Relaxed structures: Ba2SrZr3O9

In Ba2SrZr3O9, one Ba atom in 4 was replaced by K or La. All runs used one cell of 30 atoms, in which the atoms and the lattice relaxed.

La substituting for Ba in Ba2SrZr3O9 (P4/mmm), 1 in 4, relaxed in PBE:
{"group": "I4mm", "cell": {"a": 5.947, "c": 25.28}, "sites": [["Ba", "2a", 0, 0, 0.4197], ["Ba", "2a", 0, 0, 0.583], ["Ba", "2a", 0, 0, 0.922], ["La", "2a", 0, 0, 0.0964], ["O", "4b", 0, 0.5, 0.0833], ["O", "4b", 0, 0.5, 0.2485], ["O", "4b", 0, 0.5, 0.4157], ["O", "8c", 0.2397, 0.2397, 0.1609], ["O", "8c", 0.2491, 0.2491, 0.0002], ["O", "8c", 0.2497, 0.2497, 0.8284], ["Sr", "2a", 0, 0, 0.2586], ["Sr", "2a", 0, 0, 0.7622], ["Zr", "4b", 0, 0.5, 0.0015], ["Zr", "4b", 0, 0.5, 0.1677], ["Zr", "4b", 0, 0.5, 0.3334]]}
